Relaxed structures: ZnAs

Films of ZnAs were cut with (001), (010) or (100) faces. Each has the bulk's composition, and bare surfaces. The in-plane lattice was held at the bulk's, and all atoms relaxed.

ZnAs (Pbca), relaxed in BLYP+D3 (SIESTA):
{"group": "Pbca", "cell": {"a": 5.912, "b": 7.311, "c": 7.534}, "sites": [["As", "8c", 0.1319, 0.0746, 0.1052], ["Zn", "8c", 0.0479, 0.6206, 0.8753]]}

The (001) surface of ZnAs (Pbca), 11.5 Å film, relaxed in BLYP+D3 (SIESTA):
24
Lattice="5.9109 0 0 0 7.3124 0 0 0 22.6766" pbc="T T F"
As 0.777 0.441 6.566
As 2.179 4.097 6.566
Zn 5.894 2.688 7.116
Zn 2.972 6.344 7.116
As 3.695 3.086 8.296
As 5.172 6.742 8.296
Zn 2.368 1.046 8.598
Zn 0.587 4.702 8.598
Zn 5.55 0.869 10.324
Zn 3.317 4.526 10.324
As 0.803 3.088 10.58
As 2.152 6.744 10.58
As 3.758 0.568 12.097
As 5.108 4.225 12.097
Zn 2.594 2.787 12.353
Zn 0.361 6.443 12.353
Zn 5.324 2.61 14.079
Zn 3.542 6.266 14.079
As 0.739 0.57 14.38
As 2.216 4.226 14.38
Zn 2.939 0.968 15.56
Zn 0.017 4.624 15.56
As 3.732 3.215 16.111
As 5.134 6.871 16.111

The (010) surface of ZnAs (Pbca), 11.0 Å film, relaxed in BLYP+D3 (SIESTA):
24
Lattice="7.5345 0 0 0 5.9109 0 0 0 22.0273" pbc="T T F"
As 0.681 0.97 6.388
As 3.087 3.926 6.388
Zn 6.806 2.861 7.2
Zn 4.495 5.816 7.2
As 4.417 2.304 7.821
As 6.885 5.259 7.821
Zn 1.769 2.254 8.265
Zn 1.999 5.209 8.265
Zn 6.613 0.235 10.097
Zn 4.689 3.191 10.097
As 0.814 2.114 10.592
As 2.953 5.069 10.592
As 4.582 0.842 11.435
As 6.72 3.797 11.435
Zn 2.846 2.72 11.931
Zn 0.921 5.676 11.931
Zn 5.536 0.702 13.763
Zn 5.766 3.657 13.763
As 0.65 0.652 14.207
As 3.117 3.607 14.207
Zn 3.039 0.095 14.827
Zn 0.728 3.05 14.827
As 4.448 1.985 15.64
As 6.854 4.941 15.64

The (100) surface of ZnAs (Pbca), 8.6 Å film, relaxed in PBE (GPAW):
24
Lattice="7.3245 0 0 0 7.6373 0 0 0 20.3056" pbc="T T F"
As 0.525 3.041 6.215
As 3.137 6.86 6.215
Zn 6.402 1.459 7.338
Zn 4.585 5.278 7.338
Zn 2.468 2.66 7.662
Zn 1.194 6.479 7.662
As 4.117 0.741 7.943
As 6.87 4.56 7.943
As 0.567 0.731 9.339
As 3.095 4.55 9.339
Zn 6.497 2.819 9.93
Zn 4.49 6.637 9.93
Zn 2.834 1 10.375
Zn 0.828 4.818 10.375
As 4.229 3.087 10.967
As 6.758 6.906 10.967
As 0.455 3.078 12.363
As 3.207 6.896 12.363
Zn 6.13 1.159 12.643
Zn 4.856 4.977 12.643
Zn 2.739 2.359 12.968
Zn 0.923 6.178 12.968
As 4.187 0.777 14.091
As 6.799 4.596 14.091

The (100) surface of ZnAs (Pbca), 8.6 Å film, relaxed in BLYP+D3 (SIESTA):
24
Lattice="7.3124 0 0 0 7.5345 0 0 0 20.3056" pbc="T T F"
As 0.622 2.989 6
As 3.034 6.756 6
Zn 6.491 1.271 7.009
Zn 4.478 5.038 7.009
Zn 2.549 2.756 7.562
Zn 1.107 6.523 7.562
As 4.174 0.763 7.674
As 6.795 4.531 7.674
As 0.627 0.755 9.394
As 3.029 4.522 9.394
Zn 6.441 2.877 9.614
Zn 4.528 6.644 9.614
Zn 2.784 0.891 10.691
Zn 0.872 4.658 10.691
As 4.283 3.013 10.912
As 6.686 6.78 10.912
As 0.517 3.004 12.631
As 3.139 6.771 12.631
Zn 6.206 1.012 12.743
Zn 4.763 4.779 12.743
Zn 2.834 2.496 13.297
Zn 0.822 6.264 13.297
As 4.278 0.779 14.306
As 6.691 4.546 14.306
